Computed properties of LiGaSnSe4 (Aem2)

LiGaSnSe4 was modelled from CuGaSnSe4 (I-4) by replacing Cu by Li, then rearranging the Li and Ga atoms into a pattern of space group Aem2.

We optimised the atoms and lattice with plane-wave HSE06 in VASP, keeping the symmetry. We then ran TPSS (VASP) on the result. For comparison we relaxed it with r2SCAN (VASP) and the machine-learned potential PET-OMAD-S.

Computing times, on virtual CPUs of a shared AMD EPYC server
Method | k-points | One run
HSE06 (VASP) | 3×3×2 | 8.2 min on 16 CPUs
r2SCAN (VASP) | 4×4×3 | 2.9 min on 8 CPUs
TPSS (VASP) | 4×4×3 | 43 min on 2 CPUs
r2SCANh (VASP) | 2×2×2 | 3.6 min on 16 CPUs
PET-OMAD-S | n/a | under 1 s on 1 CPU
One run is the wall time to compute the 14-atom cell from scratch, at fixed geometry with those k-points, plus any analysis of its bands, orbitals and charges, which differs between methods. Semilocal runs correct the energies, forces and stresses of HSE06 (VASP) for a coarse k-mesh, and a single run's time leaves them out.

The HSE06 k-mesh is coarse, which can put its gap about 0.05 eV off.

The crystal is orthorhombic, Aem2 (No. 39), with a = 8.380 Å, b = 8.045 Å, c = 11.133 Å. Its sites are Li 4a (0, 0, 0.4911); Ga 4b (1/2, 0, 0.0127); Se 4c (0.004, 1/4, 0.3610), 4c (0.485, 1/4, 0.3792), 8d (0.261, 0.016, 0.1271); Sn 4c (0.249, 1/4, 0.7518). Li has 4 Se at 2.48 to 2.66 Å; Ga has 4 Se at 2.38 to 2.50 Å; Sn has 4 Se at 2.44 to 2.64 Å.

Property | Method and value
Band gap (eV) | HSE06 gives 1.87, r2SCAN gives 1.29, TPSS gives 1.14
Formation energy (eV/atom) | HSE06 gives −0.711, r2SCAN gives −0.729, PET-OMAD-S gives −0.586
Volume per atom (Å³) | HSE06 gives 26.81, r2SCAN gives 26.56, PET-OMAD-S gives 25.35
Bulk modulus (GPa) | PET-OMAD-S gives 23
Harmonic-mean electron mass (m_e) | r2SCAN gives 0.226

In HSE06 the gap is nearly direct in this ordered cell; the valence edge is mainly Se p. AK13 in the program VASP disagrees on the harmonic-mean electron mass, giving 0.545 m_e. PBEsol in the program GPAW disagrees on the band gap, giving 0.67 eV.

At 0 K, PET-OMAD-S finds no imaginary vibration in a supercell of 56 atoms. In HSE06 another ordering, of space group C2, lies 50 meV/atom lower.